Relaxed structures from a DFT study of N on O's site in BeO (P63mc)

They can include metastable forms and reference structures, such as a clean host or a free molecule. Learned potentials proposed many of the starting structures, and made any amorphous part.

A periodic cell (Be52NO51, charge +4, net moment 1 μB), relaxed in HSE06:
104
Lattice="6.7271 6.991 0 -2.6908 9.3213 0 4.0363 2.3303 8.741" pbc="T T T"
Be -0.014 6.234 0.006
Be 2.738 10.883 0.006
Be 1.372 13.246 0.001
Be 4.035 13.206 0.003
Be -1.064 10.094 1.173
O 0.128 10.94 1.54
O 1.34 3.881 1.65
O 4.042 3.899 1.671
O 2.686 6.233 1.657
O 5.361 6.223 1.669
O -0.016 6.263 1.669
O 4.056 8.548 1.663
O 1.32 8.563 1.657
O 2.728 10.879 1.676
O 5.401 10.886 1.666
O 4.023 13.229 1.675
O -1.413 8.698 1.96
Be 2.705 3.13 2.168
Be 3.985 5.417 2.193
Be 1.362 5.483 2.187
Be 2.658 7.781 2.188
Be 1.398 10.107 2.174
Be 4.055 10.104 2.205
Be 2.681 12.419 2.183
Be 5.364 12.478 2.192
Be 5.079 7.602 2.329
Be 0.108 7.73 2.296
Be 6.731 10.461 2.312
Be 3.89 14.686 2.262
N 7.548 7.534 2.598
O 2.68 3.093 3.83
O 1.336 5.418 3.829
O 7.943 7.658 3.833
O 2.665 7.77 3.833
O 1.332 10.094 3.837
O 6.715 10.082 3.824
O 5.38 12.422 3.836
O 4.019 5.435 3.854
O 0.002 7.742 3.886
O 5.328 7.764 3.863
O 4.026 10.095 3.863
O 2.669 12.412 3.936
O 4 14.725 3.875
Be 3.996 3.912 4.338
Be 2.69 10.829 4.342
Be 1.346 3.891 4.395
Be 2.663 6.222 4.378
Be 5.351 6.195 4.424
Be 1.339 8.525 4.404
Be 3.972 8.545 4.407
Be 0.125 10.945 4.394
Be 5.352 10.891 4.392
Be 4.061 13.19 4.367
Be 6.742 13.17 4.401
Be 6.556 8.618 4.461
Be 5.374 15.351 4.474
O 2.678 6.231 6.018
O 5.376 6.23 6.031
O 1.332 8.541 6.029
O 4.024 8.541 6.03
O 9.38 8.533 5.974
O 6.705 8.554 6.03
O 5.386 10.874 6.014
O 8.06 10.878 6.016
O 4.054 13.216 6.024
O 6.735 13.2 6.027
O 5.379 15.534 6.036
O 4.024 3.888 6.129
O 2.677 10.877 6.134
Be 2.716 12.452 6.128
Be 4.02 5.542 6.53
Be 1.253 10.045 6.531
Be 4.109 10.056 6.533
Be 9.326 10.061 6.529
Be 5.42 12.42 6.545
Be 2.675 7.775 6.577
Be 5.364 7.777 6.593
Be 8.038 7.761 6.575
Be 6.726 10.114 6.583
Be 8.073 12.439 6.568
Be 6.731 14.74 6.583
Be 4.029 14.792 6.559
Be 4.017 3.914 8.082
Be 2.675 10.863 8.076
O 4.043 5.462 8.191
O 6.743 5.497 8.182
O 2.687 7.783 8.226
O 5.369 7.788 8.228
O 8.075 7.791 8.21
O 4.04 10.122 8.189
O 6.731 10.114 8.22
O 9.414 10.097 8.185
O 5.429 12.434 8.177
O 8.098 12.433 8.217
O 6.733 14.765 8.225
O 8.045 17.097 8.182
O 2.682 12.451 8.418
Be 4.238 13.342 8.621
Be 5.385 6.243 8.727
Be 6.722 8.563 8.739
Be 9.406 8.558 8.735
Be 5.395 10.887 8.731
Be 8.074 10.894 8.738
Be 9.419 13.22 8.74

A periodic cell (Be52NO51, charge +3, net moment 2 μB), relaxed in HSE06:
104
Lattice="6.7271 6.991 0 -2.6908 9.3213 0 4.0363 2.3303 8.741" pbc="T T T"
Be 4.04 8.553 0.002
Be 5.383 10.871 0.001
Be -1.085 9.948 1.3
O 4.045 3.885 1.649
O -1.309 8.433 1.558
O 1.347 8.543 1.641
O 0.12 10.895 1.561
O 4.026 13.198 1.647
O 1.354 3.858 1.663
O 0.016 6.187 1.654
O 2.709 6.213 1.657
O 5.393 6.225 1.661
O 4.06 8.54 1.665
O 2.728 10.871 1.656
O 5.406 10.86 1.667
Be 2.72 3.109 2.175
Be 4.021 5.402 2.192
Be 1.374 5.464 2.185
Be 0.029 7.729 2.169
Be 2.656 7.765 2.181
Be 1.402 10.088 2.17
Be 4.048 10.101 2.207
Be 2.694 12.421 2.186
Be 5.366 12.463 2.183
Be 4.038 14.736 2.169
Be 5.092 7.598 2.33
Be 6.738 10.437 2.332
N 7.412 8.154 2.641
O 2.689 3.12 3.845
O 1.343 5.44 3.83
O -0.024 7.779 3.817
O 2.659 7.776 3.826
O 7.894 7.88 3.769
O 1.322 10.105 3.824
O 5.363 12.451 3.836
O 4.021 14.771 3.826
O 4.029 5.438 3.855
O 5.305 7.778 3.878
O 4.021 10.105 3.854
O 6.685 10.161 3.881
O 2.672 12.431 3.866
Be 1.349 3.922 4.41
Be 4.037 3.906 4.359
Be 2.671 6.23 4.375
Be 5.362 6.203 4.405
Be 1.322 8.542 4.373
Be 3.951 8.563 4.41
Be 2.688 10.869 4.363
Be 5.325 10.931 4.408
Be 0.136 10.972 4.404
Be 4.021 13.206 4.355
Be 6.731 13.198 4.37
Be 5.363 15.348 4.416
Be 6.488 8.684 4.505
O 2.684 6.224 6.017
O 5.379 6.226 6.023
O 1.331 8.544 6.01
O 4.015 8.544 6.033
O 9.392 8.541 5.984
O 6.695 8.564 6.049
O 2.679 10.874 6.031
O 5.366 10.886 6.029
O 8.063 10.883 6.029
O 4.036 13.215 6.025
O 6.728 13.214 6.008
O 5.371 15.548 5.99
O 4.045 3.875 6.143
Be 2.74 12.402 6.418
Be 4.027 5.515 6.529
Be 1.324 10.072 6.54
Be 9.346 10.069 6.534
Be 5.406 12.431 6.545
Be 2.672 7.773 6.568
Be 5.353 7.773 6.59
Be 8.051 7.767 6.561
Be 4.043 10.083 6.553
Be 6.711 10.127 6.589
Be 8.07 12.444 6.563
Be 4.029 14.782 6.551
Be 6.731 14.755 6.559
Be 4.022 3.895 8.135
O 4.046 5.447 8.198
O 6.74 5.467 8.183
O 2.686 7.758 8.218
O 5.384 7.758 8.221
O 8.077 7.776 8.2
O 4.054 10.075 8.181
O 6.74 10.102 8.218
O 9.415 10.085 8.192
O 5.417 12.421 8.177
O 8.092 12.424 8.212
O 6.722 14.748 8.202
O 8.044 17.067 8.177
O 2.691 12.43 8.413
Be 5.392 6.219 8.737
Be 4.043 8.521 8.74
Be 6.73 8.547 8.74
Be 9.413 8.537 8.733
Be 2.682 10.703 8.658
Be 5.396 10.866 8.727
Be 6.757 13.2 8.74
Be 4.188 13.293 8.659
Be 8.058 15.507 8.732
Be 5.402 15.554 8.732

A periodic cell (Be52NO51, charge +2, net moment 1 μB), relaxed in HSE06:
104
Lattice="6.7271 6.991 0 -2.6908 9.3213 0 4.0363 2.3303 8.741" pbc="T T T"
Be 1.313 8.55 0.001
Be -1.374 8.428 0.103
Be 0.081 10.947 0.101
N 0.444 1.292 1.156
O 1.354 3.878 1.626
O 0.012 6.187 1.639
O 2.696 6.218 1.633
O 5.378 6.21 1.629
O 4.042 8.537 1.621
O 5.393 10.87 1.623
O 4.036 3.879 1.65
O -1.3 8.44 1.71
O 1.35 8.534 1.651
O 0.111 10.876 1.709
O 2.722 10.87 1.65
O 4.021 13.2 1.652
Be 2.71 3.103 2.202
Be 4.013 5.41 2.166
Be 1.366 5.46 2.171
Be 5.131 7.614 2.248
Be 0.039 7.712 2.215
Be 2.662 7.764 2.178
Be -1.149 9.977 2.245
Be 1.412 10.078 2.206
Be 4.05 10.094 2.175
Be 6.738 10.389 2.245
Be 2.689 12.42 2.178
Be 5.369 12.455 2.17
Be 4.037 14.737 2.203
O 2.679 3.109 3.834
O 1.338 5.435 3.812
O 4.029 5.448 3.813
O 2.691 7.771 3.821
O 5.382 7.767 3.789
O 8.08 7.755 3.823
O 1.353 10.083 3.841
O 4.039 10.093 3.819
O 6.721 10.094 3.785
O 5.38 12.425 3.816
O 4.03 14.759 3.833
O 0.008 7.754 3.85
O 2.68 12.427 3.877
Be 3.991 3.912 4.316
Be 6.733 8.539 4.343
Be 2.687 10.831 4.332
Be 4.064 13.222 4.328
Be 1.342 3.896 4.36
Be 2.672 6.226 4.351
Be 5.383 6.204 4.365
Be 1.341 8.536 4.383
Be 4.019 8.553 4.372
Be 0.007 10.867 4.367
Be 5.359 10.879 4.37
Be 6.724 13.201 4.375
Be 5.385 15.519 4.383
O 4.003 3.901 6.005
O 2.658 6.235 5.988
O 5.371 6.23 5.996
O 9.401 8.542 6.002
O 1.329 8.555 6.026
O 4.021 8.559 6.008
O 6.711 8.555 5.985
O 2.672 10.884 6.01
O 5.355 10.883 6.007
O 8.033 10.886 5.984
O 4.016 13.21 6.006
O 6.699 13.206 6.019
O 5.36 15.534 6.022
Be 2.665 12.439 6.051
Be 2.621 3.093 6.484
Be 4.009 5.5 6.484
Be 2.669 7.786 6.543
Be 5.369 7.787 6.535
Be 8.048 7.768 6.535
Be 6.696 10.104 6.536
Be 8.044 12.44 6.532
Be 4.016 14.768 6.549
Be 1.321 10.102 6.551
Be 4.021 10.108 6.553
Be 5.364 12.428 6.556
Be 6.709 14.761 6.551
O 3.985 5.52 8.123
O 9.316 10.097 8.122
O 6.699 5.431 8.209
O 2.662 7.798 8.198
O 5.365 7.78 8.185
O 8.049 7.768 8.19
O 3.992 10.129 8.206
O 6.68 10.107 8.189
O 5.331 12.438 8.212
O 8.045 12.44 8.191
O 6.704 14.764 8.205
O 8.055 17.113 8.211
Be 3.79 4.022 8.455
Be 5.364 6.236 8.703
Be 4.023 8.547 8.726
Be 9.383 8.546 8.705
Be 6.706 8.552 8.716
Be 8.004 10.885 8.697
O 2.489 12.539 8.718
Be 6.714 13.215 8.733
Be 9.374 13.253 8.7
Be 5.37 15.548 8.729
Be 8.04 15.54 8.732

A periodic cell (Be52NO51, charge +1, net moment 2 μB), relaxed in HSE06:
104
Lattice="6.7271 6.991 0 -2.6908 9.3213 0 4.0363 2.3303 8.741" pbc="T T T"
N 6.603 8.477 1.522
O 1.338 3.88 1.649
O 0 6.21 1.649
O -1.345 8.545 1.646
O -0.003 10.869 1.649
O 5.382 10.877 1.646
O 4.029 3.879 1.652
O 2.691 6.215 1.651
O 5.374 6.212 1.659
O 1.342 8.544 1.651
O 4.027 8.542 1.66
O 2.697 10.876 1.65
O 4.032 13.213 1.65
Be 2.694 3.107 2.192
Be 4.021 5.421 2.191
Be 1.356 5.463 2.188
Be 0.02 7.743 2.189
Be 2.673 7.764 2.192
Be 1.379 10.093 2.188
Be 4.029 10.096 2.195
Be 2.689 12.43 2.186
Be 5.366 12.461 2.188
Be 4.025 14.756 2.194
Be 5.262 7.704 2.285
Be -1.134 9.969 2.272
Be 6.719 10.34 2.272
O 2.689 3.104 3.836
O 1.343 5.434 3.832
O 4.033 5.434 3.837
O -0.004 7.767 3.833
O 2.685 7.768 3.837
O 8.075 7.764 3.83
O 1.343 10.098 3.832
O 4.036 10.096 3.838
O 6.726 10.102 3.832
O 2.691 12.428 3.834
O 5.381 12.426 3.831
O 4.035 14.76 3.836
O 5.363 7.758 3.873
Be 1.361 3.891 4.386
Be 4.039 3.883 4.369
Be 2.688 6.216 4.372
Be 5.378 6.199 4.389
Be 1.343 8.544 4.376
Be 4.018 8.549 4.395
Be 6.717 8.54 4.377
Be 0.015 10.884 4.386
Be 2.69 10.875 4.37
Be 5.361 10.882 4.389
Be 4.035 13.205 4.369
Be 6.726 13.204 4.376
Be 5.376 15.514 4.39
O 4.039 3.885 6.018
O 2.687 6.219 6.014
O 5.387 6.216 6.022
O 1.343 8.547 6.021
O 4.034 8.546 6.03
O 6.731 8.547 6.015
O 9.418 8.544 6.019
O 2.693 10.871 6.014
O 5.384 10.876 6.022
O 8.073 10.876 6.02
O 4.045 13.208 6.013
O 6.729 13.206 6.02
O 5.383 15.537 6.023
Be 2.689 3.106 6.535
Be 4.036 5.453 6.526
Be 2.708 12.422 6.522
Be 2.687 7.772 6.556
Be 5.383 7.771 6.555
Be 8.073 7.768 6.559
Be 1.348 10.097 6.554
Be 4.038 10.098 6.557
Be 6.728 10.099 6.559
Be 5.388 12.431 6.554
Be 8.073 12.432 6.553
Be 4.04 14.758 6.554
Be 6.73 14.759 6.558
O 6.729 5.436 8.208
O 4.043 5.461 8.171
O 2.69 7.771 8.207
O 5.386 7.77 8.207
O 8.076 7.77 8.209
O 4.04 10.099 8.207
O 6.734 10.099 8.208
O 9.423 10.1 8.195
O 2.717 12.422 8.169
O 5.389 12.429 8.207
O 8.079 12.428 8.207
O 6.729 14.76 8.208
O 8.074 17.095 8.207
Be 4.078 3.906 8.569
Be 5.387 6.221 8.718
Be 4.037 8.546 8.73
Be 6.731 8.547 8.735
Be 9.419 8.545 8.736
Be 2.695 10.873 8.715
Be 5.386 10.875 8.733
Be 8.074 10.877 8.736
Be 4.048 13.204 8.718
Be 6.733 13.208 8.735
Be 9.418 13.211 8.716
Be 5.385 15.536 8.737
Be 8.071 15.539 8.735

A periodic cell (Be52NO51, net moment 1 μB), relaxed in HSE06:
104
Lattice="6.7271 6.991 0 -2.6908 9.3213 0 4.0363 2.3303 8.741" pbc="T T T"
Be 1.356 3.888 0.006
Be 5.382 6.203 0.007
Be -1.341 8.532 0.005
Be 4.031 8.547 0.006
Be 0.014 10.876 0.006
Be 2.695 10.873 0.002
Be 5.378 10.88 0.007
Be 1.348 13.203 0.001
Be 4.038 13.205 0.002
O 1.36 3.91 1.648
O 0.006 6.212 1.649
O 2.693 6.216 1.648
O 5.362 6.189 1.649
O -1.325 8.519 1.646
O 1.346 8.541 1.648
O 4.008 8.54 1.648
O 0.034 10.866 1.647
O 5.374 10.905 1.648
O 4.035 3.875 1.651
O 2.702 10.874 1.65
O 4.034 13.211 1.651
N 6.727 8.544 1.78
Be 2.688 3.099 2.181
Be 1.353 5.445 2.184
Be 4.029 5.424 2.184
Be 5.34 7.743 2.184
Be 0.009 7.757 2.185
Be 2.683 7.766 2.185
Be -1.299 10.07 2.175
Be 1.364 10.095 2.183
Be 4.047 10.095 2.182
Be 6.728 10.146 2.182
Be 2.694 12.427 2.182
Be 5.379 12.441 2.184
Be 4.035 14.765 2.181
O 2.694 3.103 3.836
O 1.348 5.438 3.838
O 4.036 5.431 3.839
O 0.004 7.765 3.838
O 2.691 7.765 3.838
O 5.37 7.758 3.848
O 8.087 7.759 3.843
O 1.353 10.095 3.836
O 4.04 10.097 3.835
O 6.73 10.112 3.847
O 2.693 12.427 3.836
O 5.383 12.432 3.837
O 4.038 14.758 3.834
Be 1.349 3.885 4.369
Be 4.038 3.88 4.366
Be 2.692 6.214 4.368
Be 5.383 6.21 4.369
Be 1.347 8.542 4.371
Be 4.035 8.544 4.371
Be 6.729 8.543 4.353
Be 0.006 10.872 4.367
Be 2.695 10.872 4.366
Be 5.382 10.877 4.37
Be 4.039 13.206 4.367
Be 6.73 13.204 4.371
Be 5.384 15.531 4.37
O 4.039 3.882 6.027
O 2.693 6.215 6.021
O 5.385 6.212 6.022
O 1.347 8.543 6.022
O 4.037 8.544 6.022
O 6.73 8.543 6.013
O 9.42 8.542 6.021
O 2.694 10.872 6.02
O 5.383 10.875 6.021
O 8.076 10.874 6.022
O 4.041 13.204 6.02
O 6.731 13.204 6.022
O 5.384 15.532 6.022
Be 2.686 3.1 6.538
Be 4.039 5.446 6.538
Be 2.703 12.421 6.536
Be 2.693 7.769 6.556
Be 5.386 7.77 6.551
Be 8.071 7.765 6.552
Be 1.347 10.095 6.554
Be 4.041 10.095 6.555
Be 6.728 10.094 6.551
Be 5.388 12.426 6.555
Be 8.075 12.428 6.556
Be 4.04 14.758 6.555
Be 6.729 14.757 6.556
O 4.04 5.434 8.206
O 6.73 5.434 8.205
O 2.694 7.767 8.205
O 5.384 7.765 8.202
O 8.075 7.765 8.204
O 4.039 10.097 8.203
O 6.732 10.096 8.203
O 9.424 10.096 8.207
O 2.696 12.426 8.203
O 5.386 12.426 8.204
O 8.077 12.427 8.207
O 6.73 14.757 8.207
O 8.075 17.088 8.205
Be 4.044 3.881 8.593
Be 4.041 8.543 8.739
Be 6.729 8.543 8.738
Be 5.385 10.872 8.739

A periodic cell (Be52NO51, charge -1), relaxed in HSE06:
104
Lattice="6.7271 6.991 0 -2.6908 9.3213 0 4.0363 2.3303 8.741" pbc="T T T"
Be 1.336 3.88 0.005
Be 5.379 6.226 0.005
Be 4.049 8.541 0.006
Be -1.347 8.557 0.007
Be -0.009 10.869 0.007
Be 2.695 10.872 0.002
Be 5.394 10.871 0.009
Be 1.341 13.203 -0.001
Be 4.036 13.21 0.002
Be -0.001 1.556 0.059
O 1.363 3.909 1.646
O 4.035 3.878 1.646
O 0.004 6.215 1.649
O 2.69 6.217 1.648
O 5.362 6.188 1.646
O -1.331 8.517 1.647
O 1.344 8.547 1.649
O 4.004 8.544 1.647
O 0.032 10.872 1.647
O 2.699 10.879 1.649
O 5.367 10.907 1.648
O 4.034 13.21 1.648
N 6.731 8.546 1.661
Be 2.68 3.097 2.178
Be 1.348 5.434 2.179
Be 4.036 5.433 2.18
Be -0.002 7.769 2.179
Be 2.691 7.77 2.179
Be 5.421 7.79 2.167
Be -1.383 10.117 2.173
Be 1.35 10.103 2.181
Be 4.053 10.091 2.175
Be 6.727 10.057 2.17
Be 2.691 12.431 2.181
Be 5.381 12.433 2.181
Be 4.033 14.776 2.177
O 2.689 3.104 3.838
O 1.346 5.445 3.836
O 4.03 5.435 3.836
O 0.005 7.765 3.836
O 2.685 7.768 3.835
O 1.355 10.094 3.837
O 4.042 10.095 3.835
O 2.694 12.427 3.835
O 5.383 12.435 3.837
O 4.037 14.762 3.837
O 5.361 7.759 3.86
O 8.093 7.755 3.863
O 6.726 10.122 3.862
Be 6.727 8.545 4.322
Be 1.339 3.885 4.366
Be 4.033 3.882 4.365
Be 2.69 6.217 4.369
Be 5.379 6.221 4.365
Be 1.346 8.544 4.371
Be 4.038 8.539 4.37
Be -0.001 10.868 4.368
Be 2.698 10.87 4.366
Be 5.387 10.877 4.37
Be 4.038 13.211 4.366
Be 6.728 13.208 4.37
Be 5.386 15.541 4.37
O 4.036 3.883 6.012
O 2.69 6.217 6.019
O 5.387 6.213 6.017
O 1.344 8.546 6.025
O 4.034 8.548 6.027
O 6.728 8.547 6.016
O 9.422 8.544 6.019
O 2.689 10.872 6.016
O 5.379 10.877 6.026
O 8.075 10.881 6.018
O 4.038 13.207 6.016
O 6.728 13.204 6.024
O 5.381 15.532 6.027
Be 5.387 7.769 6.548
Be 8.069 7.772 6.549
Be 2.69 3.107 6.559
Be 4.041 5.438 6.556
Be 2.692 7.769 6.557
Be 1.344 10.102 6.559
Be 4.035 10.101 6.558
Be 6.731 10.095 6.551
Be 2.691 12.428 6.557
Be 5.38 12.428 6.558
Be 8.076 12.427 6.559
Be 4.035 14.757 6.559
Be 6.725 14.759 6.556
O 6.726 5.435 8.205
O 4.037 5.458 8.178
O 2.69 7.774 8.204
O 5.384 7.772 8.2
O 8.068 7.762 8.202
O 4.037 10.095 8.204
O 6.726 10.1 8.204
O 9.402 10.088 8.181
O 2.708 12.419 8.181
O 5.388 12.427 8.204
O 8.076 12.432 8.205
O 6.729 14.757 8.205
O 8.072 17.09 8.206
Be 4.039 8.544 8.739
Be 6.727 8.546 8.737
Be 5.382 10.873 8.739

A periodic cell (Be52NO51, charge +5), relaxed in DD-RSH-CAM:
104
Lattice="6.7271 6.991 0 -2.6908 9.3213 0 4.0363 2.3303 8.741" pbc="T T T"
Be -0.04 6.229 0.036
Be 2.677 6.207 0.008
Be 4.041 8.563 0.008
Be 2.666 10.891 0.044
Be 5.352 10.89 0.014
Be 4.013 13.212 0.004
Be -0.335 9.547 0.724
O 3.985 3.848 1.687
O 1.316 3.897 1.667
O 2.67 6.229 1.669
O 5.361 6.225 1.669
O -0.037 6.27 1.693
O 4.03 8.549 1.677
O 1.295 8.579 1.653
O 2.651 10.885 1.724
O 5.369 10.899 1.686
O 3.997 13.254 1.699
O -1.284 8.818 1.903
O -0.2 10.697 1.911
Be 2.629 3.185 2.247
Be 3.977 5.41 2.197
Be 1.343 5.492 2.212
Be 2.67 7.757 2.205
Be 4.041 10.105 2.224
Be 2.654 12.438 2.164
Be 5.341 12.488 2.21
Be 5.069 7.601 2.32
Be 0.086 7.721 2.329
Be 1.442 10.041 2.335
Be 6.709 10.464 2.325
Be 3.93 14.764 2.251
N -1.386 10.123 2.433
O 4.022 5.449 3.843
O 8.115 7.744 3.806
O 2.677 7.772 3.844
O 5.37 7.774 3.833
O 6.715 10.105 3.838
O 2.675 3.115 3.859
O 1.337 5.434 3.853
O 0.018 7.746 3.901
O 1.37 10.087 3.917
O 4.034 10.096 3.877
O 5.373 12.442 3.872
O 4.034 14.766 3.87
O 2.689 12.429 4.076
Be 4.084 13.238 4.338
Be 1.339 3.908 4.421
Be 3.959 3.947 4.372
Be 2.668 6.227 4.397
Be 5.355 6.219 4.401
Be 1.354 8.506 4.444
Be 3.998 8.544 4.41
Be 6.633 8.596 4.407
Be 2.712 10.81 4.375
Be 0.079 10.929 4.418
Be 5.361 10.89 4.392
Be 6.745 13.182 4.42
Be 5.405 15.439 4.431
Be 2.661 12.453 5.934
O 2.67 6.234 6.043
O 5.349 6.256 6.012
O 4.021 8.557 6.042
O 6.708 8.552 6.01
O 9.375 8.552 6.004
O 5.389 10.866 6.028
O 8.058 10.884 6.04
O 5.382 15.564 6.017
O 4.001 3.91 6.064
O 1.318 8.518 6.051
O 6.715 13.192 6.061
O 2.671 10.867 6.163
O 4.038 13.232 6.165
Be 2.628 3.101 6.541
Be 4.007 5.514 6.54
Be 6.705 5.61 6.514
Be 1.194 10.016 6.524
Be 4.112 10.059 6.53
Be 5.453 12.373 6.526
Be 2.671 7.771 6.597
Be 5.353 7.795 6.588
Be 8.038 7.785 6.579
Be 6.748 10.09 6.567
Be 8.071 12.44 6.594
Be 6.713 14.737 6.599
Be 2.601 10.864 7.886
Be 3.998 13.297 7.872
O 6.696 5.499 8.148
O 4.023 5.44 8.212
O 2.67 7.787 8.246
O 5.345 7.798 8.234
O 8.055 7.776 8.222
O 6.741 10.095 8.215
O 9.426 10.105 8.208
O 4.005 10.172 8.24
O 6.694 14.751 8.249
O 8.012 17.082 8.158
Be 4.04 3.891 8.256
O 2.725 12.415 8.347
O 5.29 12.417 8.26
O 8.042 12.438 8.252
Be 5.354 6.238 8.734
Be 9.395 8.551 8.736
Be 5.453 10.827 8.698
Be 5.358 15.541 8.74

A periodic cell (Be52NO51, charge +4, net moment 1 μB), relaxed in DD-RSH-CAM:
104
Lattice="6.7271 6.991 0 -2.6908 9.3213 0 4.0363 2.3303 8.741" pbc="T T T"
Be -0.013 6.233 0.009
Be 2.684 6.232 0
Be -1.051 10.093 1.179
O 0.14 10.938 1.532
O 1.338 3.884 1.654
O 4.04 3.894 1.666
O 2.685 6.232 1.662
O 5.352 6.218 1.674
O -0.016 6.266 1.676
O 4.048 8.545 1.666
O 1.321 8.563 1.661
O 2.731 10.88 1.671
O 5.4 10.895 1.667
O 4.02 13.236 1.674
O -1.411 8.718 1.987
Be 2.704 3.127 2.165
Be 3.979 5.408 2.19
Be 1.362 5.484 2.189
Be 2.654 7.78 2.189
Be 1.405 10.107 2.172
Be 4.055 10.105 2.204
Be 2.683 12.419 2.172
Be 5.36 12.487 2.197
Be 5.054 7.59 2.336
Be 0.12 7.725 2.306
Be 6.728 10.48 2.321
Be 3.882 14.687 2.27
N 7.566 7.521 2.611
O 2.683 3.095 3.83
O 1.34 5.421 3.831
O 7.935 7.641 3.84
O 2.667 7.772 3.835
O 1.336 10.099 3.838
O 6.713 10.086 3.827
O 5.38 12.425 3.84
O 4.015 5.434 3.851
O 0.007 7.739 3.892
O 5.323 7.762 3.862
O 4.023 10.096 3.861
O 2.669 12.415 3.926
O 3.994 14.72 3.878
Be 4 3.912 4.324
Be 2.692 10.837 4.326
Be 1.347 3.893 4.395
Be 2.664 6.225 4.382
Be 5.347 6.192 4.426
Be 1.342 8.527 4.406
Be 3.973 8.549 4.411
Be 5.348 10.894 4.392
Be 0.135 10.951 4.397
Be 4.059 13.187 4.366
Be 6.744 13.169 4.406
Be 6.558 8.613 4.46
Be 5.372 15.35 4.474
O 2.678 6.232 6.02
O 5.374 6.229 6.031
O 1.334 8.543 6.029
O 4.023 8.546 6.033
O 9.384 8.534 5.973
O 6.703 8.553 6.03
O 5.387 10.875 6.012
O 8.062 10.874 6.015
O 4.051 13.213 6.019
O 6.735 13.2 6.032
O 5.377 15.526 6.037
O 4.029 3.889 6.123
O 2.677 10.883 6.133
Be 2.714 12.452 6.124
Be 4.019 5.538 6.527
Be 1.257 10.047 6.528
Be 4.107 10.063 6.53
Be 9.333 10.064 6.523
Be 5.418 12.42 6.544
Be 2.677 7.777 6.578
Be 5.361 7.777 6.588
Be 8.04 7.758 6.568
Be 6.724 10.113 6.578
Be 8.075 12.437 6.568
Be 6.734 14.741 6.584
Be 4.026 14.787 6.556
Be 4.016 3.909 8.083
Be 2.677 10.863 8.078
O 4.041 5.456 8.184
O 6.742 5.496 8.18
O 2.687 7.785 8.229
O 5.37 7.788 8.224
O 8.075 7.793 8.205
O 4.041 10.118 8.183
O 6.729 10.112 8.216
O 9.412 10.095 8.175
O 5.429 12.435 8.176
O 8.097 12.431 8.22
O 6.733 14.767 8.226
O 8.046 17.098 8.175
O 2.673 12.444 8.437
Be 4.247 13.346 8.627
Be 5.379 6.243 8.726
Be 9.407 8.557 8.731
Be 5.394 10.886 8.729
Be 8.073 10.89 8.735
Be 6.776 13.214 8.74
Be 9.42 13.219 8.737
Be 8.073 15.54 8.739
Be 5.407 15.579 8.735

A periodic cell (Be52NO51, charge +3, net moment 2 μB), relaxed in DD-RSH-CAM:
104
Lattice="6.7271 6.991 0 -2.6908 9.3213 0 4.0363 2.3303 8.741" pbc="T T T"
Be -1.076 9.942 1.308
O -1.3 8.426 1.551
O 1.346 8.54 1.637
O 0.13 10.89 1.555
O 1.348 3.862 1.666
O 4.042 3.886 1.651
O 0.018 6.188 1.656
O 2.705 6.216 1.656
O 5.387 6.229 1.661
O 4.054 8.537 1.665
O 2.727 10.866 1.657
O 5.406 10.864 1.669
O 4.026 13.204 1.65
Be 2.717 3.106 2.169
Be 4.018 5.401 2.185
Be 1.376 5.467 2.186
Be 0.028 7.728 2.171
Be 2.649 7.768 2.182
Be 1.402 10.087 2.17
Be 4.048 10.1 2.206
Be 2.695 12.418 2.176
Be 5.363 12.467 2.178
Be 4.038 14.742 2.167
Be 5.07 7.591 2.333
Be 6.733 10.459 2.337
N 7.451 8.132 2.667
O 2.694 3.116 3.844
O 1.343 5.437 3.833
O -0.026 7.777 3.824
O 2.658 7.775 3.83
O 7.903 7.876 3.805
O 1.323 10.11 3.828
O 5.362 12.451 3.832
O 4.025 14.769 3.826
O 4.033 5.437 3.85
O 5.303 7.779 3.872
O 4.021 10.106 3.853
O 6.682 10.163 3.877
O 2.673 12.435 3.859
Be 4.037 3.907 4.346
Be 1.35 3.918 4.41
Be 2.673 6.228 4.374
Be 5.365 6.205 4.405
Be 1.321 8.543 4.373
Be 3.952 8.563 4.41
Be 2.69 10.87 4.357
Be 5.324 10.932 4.407
Be 0.142 10.975 4.413
Be 4.023 13.205 4.353
Be 6.731 13.196 4.371
Be 5.363 15.341 4.425
Be 6.489 8.684 4.502
O 2.685 6.223 6.016
O 5.378 6.226 6.022
O 1.33 8.546 6.012
O 4.014 8.546 6.031
O 9.395 8.543 5.988
O 6.689 8.568 6.045
O 2.679 10.874 6.027
O 5.368 10.886 6.027
O 8.066 10.882 6.027
O 4.033 13.213 6.024
O 6.73 13.211 6.009
O 5.37 15.543 5.995
O 4.047 3.875 6.146
Be 2.736 12.402 6.386
Be 4.028 5.516 6.53
Be 1.325 10.073 6.544
Be 9.347 10.069 6.537
Be 5.406 12.43 6.545
Be 2.672 7.774 6.565
Be 5.352 7.774 6.589
Be 8.05 7.768 6.557
Be 4.043 10.085 6.552
Be 6.711 10.127 6.588
Be 8.072 12.442 6.563
Be 4.027 14.781 6.551
Be 6.733 14.753 6.559
Be 4.024 3.894 8.146
O 4.043 5.446 8.194
O 6.74 5.466 8.182
O 2.686 7.76 8.215
O 5.384 7.757 8.219
O 8.078 7.776 8.197
O 4.051 10.073 8.179
O 6.737 10.102 8.217
O 9.415 10.089 8.191
O 5.414 12.426 8.176
O 8.091 12.424 8.214
O 6.722 14.75 8.201
O 8.047 17.064 8.179
O 2.687 12.432 8.435
Be 5.389 6.217 8.735
Be 4.044 8.518 8.738
Be 6.731 8.546 8.736
Be 9.413 8.54 8.727
Be 2.681 10.701 8.661
Be 5.394 10.868 8.721
Be 8.074 10.883 8.739
Be 6.758 13.202 8.738
Be 9.417 13.205 8.739
Be 4.188 13.296 8.663
Be 8.057 15.505 8.733
Be 5.401 15.555 8.731
